Relaxed structures: Pd2Ga2Al

Films of Pd2Ga2Al were cut with (0001), (10-10) or (11-20) faces. Each has the bulk's composition, and bare surfaces. Indices refer to the conventional cell of the ordered crystal (P-3m1). The in-plane lattice was held at the bulk's, and all atoms relaxed.

Pd2Ga2Al (P-3m1), relaxed in r2SCAN+rVV10:
{"group": "P-3m1", "cell": {"a": 4.218, "c": 5.147}, "sites": [["Al", "1a", 0, 0, 0], ["Ga", "2d", "1/3", "2/3", 0.64], ["Pd", "2d", "1/3", "2/3", 0.1508]]}

The (0001) surface of Pd2Ga2Al (P-3m1), 10.3 Å film, relaxed in r2SCAN:
10
Lattice="4.2339 0 0 -2.117 3.6667 0 0 0 21.8572" pbc="T T F"
Ga 0 2.444 6.637
Pd 2.117 1.222 7.532
Al 0 0 8.157
Pd 0 2.444 9.221
Ga 2.117 1.222 10.131
Ga 0 2.444 11.726
Pd 2.117 1.222 12.636
Al 0 0 13.7
Pd 0 2.444 14.325
Ga 2.117 1.222 15.221

The (0001) surface of Pd2Ga2Al (P-3m1), 10.3 Å film, relaxed in PBEsol:
10
Lattice="4.2213 0 0 -2.1106 3.6557 0 0 0 21.8572" pbc="T T F"
Ga 0 2.437 6.637
Pd 2.111 1.219 7.543
Al 0 0 8.204
Pd 0 2.437 9.22
Ga 2.111 1.219 10.138
Ga 0 2.437 11.719
Pd 2.111 1.219 12.637
Al 0 0 13.653
Pd 0 2.437 14.314
Ga 2.111 1.219 15.22

The (10-10) surface of Pd2Ga2Al (P-3m1), 11.0 Å film, relaxed in r2SCAN:
15
Lattice="4.2339 0 0 0 5.1595 0 0 0 22.7464" pbc="T T F"
Ga 0 3.317 6.516
Pd 0 0.798 6.571
Al 2.117 0.193 7.666
Ga 0 1.871 8.957
Pd 0 4.398 8.951
Ga 2.117 3.327 10.108
Pd 2.117 0.797 10.172
Al 0 0 11.373
Ga 2.117 1.832 12.639
Pd 2.117 4.362 12.574
Pd 0 0.761 13.795
Ga 0 3.289 13.79
Al 2.117 4.966 15.081
Ga 0 1.842 16.231
Pd 0 4.361 16.175

The (10-10) surface of Pd2Ga2Al (P-3m1), 11.0 Å film, relaxed in PBEsol:
15
Lattice="4.2213 0 0 0 5.1432 0 0 0 22.7464" pbc="T T F"
Ga 0 3.308 6.519
Pd 0 0.8 6.583
Al 2.111 0.184 7.667
Ga 0 1.869 8.966
Pd 0 4.392 8.951
Ga 2.111 3.313 10.115
Pd 2.111 0.785 10.171
Al 0 0 11.373
Ga 2.111 1.83 12.632
Pd 2.111 4.358 12.575
Pd 0 0.752 13.795
Ga 0 3.274 13.78
Al 2.111 4.96 15.08
Ga 0 1.835 16.227
Pd 0 4.343 16.163

The (11-20) surface of Pd2Ga2Al (P-3m1), 8.4 Å film, relaxed in r2SCAN:
20
Lattice="5.1595 0 0 0 7.3334 0 0 0 19.3305" pbc="T T F"
Ga 1.843 1.157 6.472
Pd 4.412 1.261 6.532
Al 0 3.667 6.502
Pd 0.748 6.073 6.532
Ga 3.316 6.177 6.472
Ga 3.304 2.445 8.541
Ga 1.856 4.889 8.541
Al 0 0 8.565
Pd 0.801 2.463 8.683
Pd 4.359 4.871 8.683
Pd 4.359 1.204 10.647
Pd 0.801 6.129 10.647
Ga 1.856 1.222 10.789
Al 0 3.667 10.765
Ga 3.304 6.112 10.789
Al 0 0 12.828
Pd 0.748 2.406 12.798
Pd 4.412 4.928 12.798
Ga 3.316 2.51 12.858
Ga 1.843 4.823 12.858

The (11-20) surface of Pd2Ga2Al (P-3m1), 8.4 Å film, relaxed in PBEsol:
20
Lattice="5.1432 0 0 0 7.3114 0 0 0 19.3305" pbc="T T F"
Ga 1.838 1.156 6.475
Pd 4.399 1.251 6.541
Al 0 3.656 6.499
Pd 0.744 6.061 6.541
Ga 3.305 6.156 6.475
Ga 3.291 2.433 8.549
Ga 1.852 4.878 8.549
Al 0 0 8.573
Pd 0.791 2.456 8.679
Pd 4.352 4.856 8.679
Pd 4.352 1.2 10.652
Pd 0.791 6.112 10.652
Ga 1.852 1.222 10.781
Al 0 3.656 10.757
Ga 3.291 6.089 10.781
Al 0 0 12.832
Pd 0.744 2.405 12.789
Pd 4.399 4.906 12.789
Ga 3.305 2.5 12.855
Ga 1.838 4.811 12.855

The (11-20) surface of Pd2Ga2Al (P-3m1), 8.4 Å film, relaxed in r2SCAN+rVV10:
20
Lattice="5.1461 0 0 0 7.3055 0 0 0 19.3305" pbc="T T F"
Ga 1.84 1.157 6.482
Pd 4.399 1.254 6.54
Al 0 3.653 6.496
Pd 0.747 6.052 6.54
Ga 3.306 6.148 6.482
Ga 3.296 2.434 8.549
Ga 1.85 4.872 8.549
Al 0 0 8.569
Pd 0.798 2.454 8.683
Pd 4.348 4.851 8.683
Pd 4.348 1.198 10.648
Pd 0.798 6.107 10.648
Ga 1.85 1.219 10.782
Al 0 3.653 10.761
Ga 3.296 6.087 10.782
Al 0 0 12.834
Pd 0.747 2.399 12.79
Ga 3.306 2.495 12.849
Ga 1.84 4.81 12.849
Pd 4.399 4.906 12.79
